Relaxed structures: Y2Rh3Au

In Y2Rh3Au, one Au atom in 4 was replaced by Pd or In. All runs used one cell of 24 atoms, in which the atoms and the lattice relaxed.

Y2Rh3Au (R-3m), relaxed in HSE06:
{"group": "R-3m", "cell": {"a": 5.384, "c": 12.995}, "sites": [["Au", "3a", 0, 0, 0], ["Rh", "9d", 0, 0.5, 0.5], ["Y", "6c", 0, 0, 0.3758]]}

Pd substituting for Au in Y2Rh3Au (R-3m), 1 in 4, relaxed in r2SCAN:
{"group": "R-3m", "cell": {"a": 10.755, "c": 13.036}, "sites": [["Au", "9e", 0, 0.5, 0], ["Pd", "3a", 0, 0, 0], ["Rh", "18g", 0, 0.2502, 0.5], ["Rh", "18h", 0.0828, 0.1656, 0.1653], ["Y", "6c", 0, 0, 0.376], ["Y", "18h", 0.0019, 0.501, 0.6237]]}

Pd substituting for Au in Y2Rh3Au (R-3m), 1 in 4, relaxed in PBEsol:
{"group": "R-3m", "cell": {"a": 10.668, "c": 12.95}, "sites": [["Au", "9e", 0, 0.5, 0], ["Pd", "3a", 0, 0, 0], ["Rh", "18g", 0, 0.2502, 0.5], ["Rh", "18h", 0.0828, 0.1657, 0.1653], ["Y", "6c", 0, 0, 0.376], ["Y", "18h", 0.0019, 0.501, 0.6237]]}

Pd substituting for Au in Y2Rh3Au (R-3m), 1 in 4, relaxed in r2SCAN+SOC:
{"group": "R-3m", "cell": {"a": 10.751, "c": 13.025}, "sites": [["Au", "9e", 0, 0.5, 0], ["Pd", "3a", 0, 0, 0], ["Rh", "18g", 0, 0.2502, 0.5], ["Rh", "18h", 0.0828, 0.1656, 0.1655], ["Y", "6c", 0, 0, 0.376], ["Y", "18h", 0.0017, 0.5009, 0.6239]]}

Pd substituting for Au in Y2Rh3Au (R-3m), 1 in 4, relaxed in HSE06:
{"group": "R-3m", "cell": {"a": 10.739, "c": 12.978}, "sites": [["Au", "9e", 0, 0.5, 0], ["Pd", "3a", 0, 0, 0], ["Rh", "18g", 0, 0.2502, 0.5], ["Rh", "18h", 0.0827, 0.1654, 0.1655], ["Y", "6c", 0, 0, 0.3757], ["Y", "18h", 0.0021, 0.501, 0.6241]]}

In substituting for Au in Y2Rh3Au (R-3m), 1 in 4, relaxed in r2SCAN:
{"group": "R-3m", "cell": {"a": 10.9, "c": 12.912}, "sites": [["Au", "9e", 0, 0.5, 0], ["In", "3a", 0, 0, 0], ["Rh", "18g", 0, 0.2487, 0.5], ["Rh", "18h", 0.0855, 0.1709, 0.1636], ["Y", "6c", 0, 0, 0.375], ["Y", "18h", 0.0052, 0.5026, 0.3754]]}

In substituting for Au in Y2Rh3Au (R-3m), 1 in 4, relaxed in PBEsol:
{"group": "R-3m", "cell": {"a": 10.801, "c": 12.847}, "sites": [["Au", "9e", 0, 0.5, 0], ["In", "3a", 0, 0, 0], ["Rh", "18g", 0, 0.249, 0.5], ["Rh", "18h", 0.0851, 0.1703, 0.1644], ["Y", "6c", 0, 0, 0.3753], ["Y", "18h", 0.0054, 0.5027, 0.3755]]}

In substituting for Au in Y2Rh3Au (R-3m), 1 in 4, relaxed in r2SCAN+SOC:
{"group": "R-3m", "cell": {"a": 10.894, "c": 12.905}, "sites": [["Au", "9e", 0, 0.5, 0], ["In", "3a", 0, 0, 0], ["Rh", "18g", 0, 0.2487, 0.5], ["Rh", "18h", 0.0854, 0.1708, 0.164], ["Y", "6c", 0, 0, 0.3749], ["Y", "18h", 0.0053, 0.5027, 0.3752]]}

In substituting for Au in Y2Rh3Au (R-3m), 1 in 4, relaxed in HSE06:
{"group": "R-3m", "cell": {"a": 10.914, "c": 12.802}, "sites": [["Au", "9e", 0, 0.5, 0], ["In", "3a", 0, 0, 0], ["Rh", "18g", 0, 0.2488, 0.5], ["Rh", "18h", 0.0857, 0.1714, 0.1628], ["Y", "6c", 0, 0, 0.3739], ["Y", "18h", 0.0048, 0.5024, 0.3746]]}
